Relaxed structures: VTiTaO6

One point defect at a time was put into VTiTaO6: V-on-Ti antisite; Ti-on-V antisite; O interstitial. The perfect cell has 36 atoms. Its lattice was held, and the atoms relaxed.

VTiTaO6 (P42nm), spin-polarized, relaxed in r2SCAN+D3(BJ):
{"group": "P4_2nm", "cell": {"a": 4.639, "c": 8.983}, "sites": [["O", "4c", 0.1958, 0.8042, 0.669], ["O", "4c", 0.1979, 0.8021, 0.3397], ["O", "4c", 0.2017, 0.7983, 0.0009], ["Ta", "2a", 0, 0, 0.8382], ["Ti", "2a", 0, 0, 0.4998], ["V", "2a", 0, 0, 0.1697]]}

A neutral V-on-Ti antisite in VTiTaO6 (P42nm), 36-atom cell, spin-polarized, relaxed in r2SCAN:
36
Lattice="-4.6517 4.6517 0 -4.6517 -4.6517 0 4.6517 0 8.9995" pbc="T T T"
O -3.26 -1.392 0.011
V 0 0 0.021
O -6.043 1.392 0.011
O -1.379 1.379 0.021
O -3.273 3.273 0.021
O -3.718 -3.718 1.544
V -2.326 -2.326 1.526
O -5.563 -0.911 1.521
O -0.933 -0.933 1.544
O -3.74 0.911 1.521
V -2.326 2.326 1.515
Ta -4.652 0 3.05
Ta 0 0 3.013
O -1.41 1.41 3.048
O -3.242 3.242 3.048
O -3.246 -1.406 3.056
O -6.058 1.406 3.056
Ti -2.326 -2.326 4.499
O -5.588 -0.936 4.507
O -0.934 -0.934 4.506
O -3.715 0.936 4.507
O 0.934 0.934 4.506
Ti -2.326 2.326 4.495
O -1.417 -3.235 6.024
O -3.235 -1.417 6.024
O 1.415 -1.415 6.016
V -4.652 0 6.041
V 0 0 6.018
O -1.415 1.415 6.016
O -3.741 0.911 7.534
Ta -2.326 2.326 7.541
O -0.911 3.741 7.534
Ta -2.326 -2.326 7.551
O -0.922 -0.922 7.56
O 0.922 0.922 7.56
Ti 0 0 8.998

A neutral V-on-Ti antisite in VTiTaO6 (P42nm), 36-atom cell, spin-polarized, relaxed in PBEsol:
36
Lattice="-4.6542 4.6542 0 -4.6542 -4.6542 0 4.6542 0 8.8548" pbc="T T T"
O -3.261 -1.394 0.042
V 0 0 0.008
O -6.048 1.394 0.042
O -1.386 1.386 0.056
O -3.268 3.268 0.056
O -3.713 -3.713 1.491
V -2.327 -2.327 1.503
O -5.577 -0.923 1.498
O -0.941 -0.941 1.491
O -3.731 0.923 1.498
V -2.327 2.327 1.475
Ta 0 0 2.948
O -3.246 -1.408 2.977
Ta -4.654 0 2.999
O -6.062 1.408 2.977
O -1.412 1.412 2.982
O -3.242 3.242 2.982
Ti -2.327 -2.327 4.424
Ti -2.327 2.327 4.417
O -5.581 -0.927 4.481
O -0.927 -0.927 4.456
O -3.728 0.927 4.481
O 0.927 0.927 4.456
O -1.406 -3.248 5.929
O -3.248 -1.406 5.929
O 1.404 -1.404 5.925
V 0 0 5.918
O -1.404 1.404 5.925
V -4.654 0 5.97
Ta -2.327 -2.327 7.426
O -0.918 -0.918 7.399
O -3.74 0.914 7.403
O 0.918 0.918 7.399
Ta -2.327 2.327 7.421
O -0.914 3.74 7.403
Ti 0 0 8.843

A neutral V-on-Ti antisite in VTiTaO6 (P42nm), 36-atom cell, spin-polarized, relaxed in r2SCAN+D3(BJ):
36
Lattice="-4.6394 4.6394 0 -4.6394 -4.6394 0 4.6394 0 8.9827" pbc="T T T"
O -3.253 -1.387 0.013
Ti -4.639 0 -0.001
V 0 0 0.022
O -6.026 1.387 0.013
O -1.375 1.375 0.024
O -3.265 3.265 0.024
O -3.707 -3.707 1.54
V -2.32 -2.32 1.523
O -5.55 -0.91 1.517
O -0.933 -0.933 1.54
O -3.729 0.91 1.517
V -2.32 2.32 1.511
O -3.237 -1.402 3.048
Ta -4.639 0 3.044
Ta 0 0 3.006
O -6.042 1.402 3.048
O -1.406 1.406 3.04
O -3.234 3.234 3.04
Ti -2.32 -2.32 4.492
O -5.574 -0.935 4.501
O -0.932 -0.932 4.499
O -3.704 0.935 4.501
O 0.932 0.932 4.499
Ti -2.32 2.32 4.488
O -1.412 -3.228 6.012
O -3.228 -1.412 6.012
O 1.409 -1.409 6.004
V -4.639 0 6.029
V 0 0 6.006
O -1.409 1.409 6.004
Ta -2.32 -2.32 7.537
O -0.919 -0.919 7.544
O -3.73 0.909 7.519
O 0.919 0.919 7.544
Ta -2.32 2.32 7.527
O -0.909 3.73 7.519

A neutral Ti-on-V antisite in VTiTaO6 (P42nm), 36-atom cell, spin-polarized, relaxed in r2SCAN:
36
Lattice="-4.6517 4.6517 0 -4.6517 -4.6517 0 4.6517 0 8.9995" pbc="T T T"
Ti -4.652 0 0.081
O -3.742 -3.742 1.53
V -2.326 -2.326 1.532
O -5.553 -0.901 1.512
O -0.91 -0.91 1.53
O -3.751 0.901 1.512
V -2.326 2.326 1.528
Ta 0 0 2.981
O -3.246 -1.406 3.076
Ta -4.652 0 3.081
O -6.057 1.406 3.076
O -1.399 1.399 3.075
O -3.253 3.253 3.075
Ti -2.326 -2.326 4.513
O -5.594 -0.942 4.504
O -3.709 0.942 4.504
Ti -2.326 2.326 4.476
O -0.909 -0.909 4.555
O 0.909 0.909 4.555
O -1.42 -3.232 6.016
O -3.232 -1.42 6.016
O 1.411 -1.411 6.024
V -4.652 0 6.028
Ti 0 0 6.032
O -1.411 1.411 6.024
Ta -2.326 -2.326 7.542
O -0.906 -0.906 7.504
O 0.906 0.906 7.504
O -3.727 0.924 7.556
Ta -2.326 2.326 7.556
O -0.924 3.727 7.556
O -1.388 -3.264 8.987
O -3.264 -1.388 8.987
O 1.385 -1.385 8.99
Ti -4.652 0 8.954
O -1.385 1.385 8.99

A neutral Ti-on-V antisite in VTiTaO6 (P42nm), 36-atom cell, spin-polarized, relaxed in PBEsol:
36
Lattice="-4.6542 4.6542 0 -4.6542 -4.6542 0 4.6542 0 8.8548" pbc="T T T"
O -3.263 -1.391 0.031
O -6.045 1.391 0.031
O -1.39 1.39 0.029
O -3.264 3.264 0.029
Ti -4.654 0 0.074
O -3.729 -3.729 1.493
V -2.327 -2.327 1.512
O -5.571 -0.917 1.499
O -0.925 -0.925 1.493
O -3.737 0.917 1.499
V -2.327 2.327 1.502
Ta 0 0 2.923
O -3.25 -1.404 2.991
Ta -4.654 0 3.035
O -6.058 1.404 2.991
O -1.404 1.404 2.989
O -3.25 3.25 2.989
Ti -2.327 -2.327 4.421
Ti -2.327 2.327 4.396
O -5.595 -0.941 4.472
O -0.913 -0.913 4.473
O -3.713 0.941 4.472
O 0.913 0.913 4.473
O -1.408 -3.246 5.922
O -3.246 -1.408 5.922
O 1.405 -1.405 5.926
V -4.654 0 5.934
Ti 0 0 5.932
O -1.405 1.405 5.926
Ta -2.327 -2.327 7.424
O -0.908 -0.908 7.397
O -3.729 0.925 7.399
O 0.908 0.908 7.397
Ta -2.327 2.327 7.436
O -0.925 3.729 7.399
Ti -4.654 0 8.799

A neutral Ti-on-V antisite in VTiTaO6 (P42nm), 36-atom cell, spin-polarized, relaxed in r2SCAN+D3(BJ):
36
Lattice="-4.6394 4.6394 0 -4.6394 -4.6394 0 4.6394 0 8.9827" pbc="T T T"
Ti -4.639 0 0.082
O -3.73 -3.73 1.525
V -2.32 -2.32 1.528
O -5.539 -0.9 1.51
O -0.909 -0.909 1.525
O -3.739 0.9 1.51
V -2.32 2.32 1.525
Ta 0 0 2.975
O -3.237 -1.402 3.067
Ta -4.639 0 3.074
O -6.042 1.402 3.067
O -1.395 1.395 3.069
O -3.244 3.244 3.069
Ti -2.32 -2.32 4.505
O -5.58 -0.941 4.499
O -0.908 -0.908 4.546
O -3.699 0.941 4.499
O 0.908 0.908 4.546
Ti -2.32 2.32 4.468
O -1.415 -3.224 6.004
O -3.224 -1.415 6.004
O 1.406 -1.406 6.012
V -4.639 0 6.016
Ti 0 0 6.021
O -1.406 1.406 6.012
Ta -2.32 -2.32 7.529
O -0.904 -0.904 7.491
O -3.717 0.922 7.539
O 0.904 0.904 7.491
Ta -2.32 2.32 7.541
O -0.922 3.717 7.539
Ti -4.639 0 8.937
O -1.383 -3.256 8.972
O -3.256 -1.383 8.972
O 1.381 -1.381 8.976
O -1.381 1.381 8.976

A neutral O interstitial in VTiTaO6 (P42nm), 36-atom cell, spin-polarized, relaxed in r2SCAN:
{"group": "C2", "cell": {"a": 9.303, "b": 17.999, "c": 6.579, "beta": 135.0}, "sites": [["O", "2b", 0, 0.5424, 0.5], ["O", "4c", 0.0449, 0.6666, 0.7886], ["O", "4c", 0.0477, 0.8286, 0.797], ["O", "4c", 0.0511, 0.4892, 0.8621], ["O", "4c", 0.06, 0.3323, 0.8183], ["O", "4c", 0.0622, 0.9997, 0.8156], ["O", "4c", 0.0697, 0.165, 0.8014], ["O", "4c", 0.1857, 0.0897, 0.2431], ["O", "4c", 0.2284, 0.9135, 0.6666], ["O", "4c", 0.239, 0.2479, 0.2988], ["O", "4c", 0.243, 0.5815, 0.2999], ["O", "4c", 0.2445, 0.4163, 0.6977], ["O", "4c", 0.2458, 0.2506, 0.7031], ["Ta", "4c", 0.2158, 0.5763, 0.9428], ["Ta", "4c", 0.2395, 0.3319, 0.5053], ["Ti", "4c", 0.2316, 0.5054, 0.5095], ["Ti", "4c", 0.2354, 0.7481, 0.971], ["V", "4c", 0.2118, 0.1642, 0.477], ["V", "4c", 0.2389, 0.9152, 0.9554]]}

A neutral O interstitial in VTiTaO6 (P42nm), 36-atom cell, spin-polarized, relaxed in PBEsol:
{"group": "C2", "cell": {"a": 9.308, "b": 17.71, "c": 6.582, "beta": 135.0}, "sites": [["O", "2b", 0, 0.5421, 0.5], ["O", "4c", 0.0432, 0.6673, 0.7873], ["O", "4c", 0.0473, 0.8297, 0.7961], ["O", "4c", 0.0501, 0.4868, 0.8601], ["O", "4c", 0.0597, 0.9988, 0.814], ["O", "4c", 0.0604, 0.3332, 0.8197], ["O", "4c", 0.0684, 0.1645, 0.7983], ["O", "4c", 0.187, 0.0923, 0.2426], ["O", "4c", 0.2273, 0.9144, 0.6653], ["O", "4c", 0.2374, 0.2466, 0.2978], ["O", "4c", 0.242, 0.5824, 0.2961], ["O", "4c", 0.2449, 0.4158, 0.7014], ["O", "4c", 0.2454, 0.2491, 0.7028], ["Ta", "4c", 0.2142, 0.5761, 0.9408], ["Ta", "4c", 0.2394, 0.3319, 0.5049], ["Ti", "4c", 0.2301, 0.5057, 0.5086], ["Ti", "4c", 0.2376, 0.7484, 0.9725], ["V", "4c", 0.2116, 0.1635, 0.4781], ["V", "4c", 0.2369, 0.9155, 0.9534]]}

A neutral O interstitial in VTiTaO6 (P42nm), 36-atom cell, spin-polarized, relaxed in r2SCAN+D3(BJ):
{"group": "C2", "cell": {"a": 9.279, "b": 17.965, "c": 6.561, "beta": 135.0}, "sites": [["O", "2b", 0, 0.5424, 0.5], ["O", "4c", 0.0439, 0.6667, 0.7874], ["O", "4c", 0.0478, 0.8287, 0.7969], ["O", "4c", 0.0509, 0.4889, 0.862], ["O", "4c", 0.0601, 0.3323, 0.8185], ["O", "4c", 0.0613, 0.9996, 0.8148], ["O", "4c", 0.0698, 0.1649, 0.8008], ["O", "4c", 0.1852, 0.0899, 0.2423], ["O", "4c", 0.2278, 0.9137, 0.6657], ["O", "4c", 0.2386, 0.2479, 0.2984], ["O", "4c", 0.2427, 0.5814, 0.2991], ["O", "4c", 0.2445, 0.4163, 0.6989], ["O", "4c", 0.2462, 0.2506, 0.704], ["Ta", "4c", 0.2157, 0.5763, 0.943], ["Ta", "4c", 0.2401, 0.332, 0.506], ["Ti", "4c", 0.2323, 0.5054, 0.5102], ["Ti", "4c", 0.2366, 0.7479, 0.9724], ["V", "4c", 0.2133, 0.1642, 0.4785], ["V", "4c", 0.2388, 0.9152, 0.9556]]}
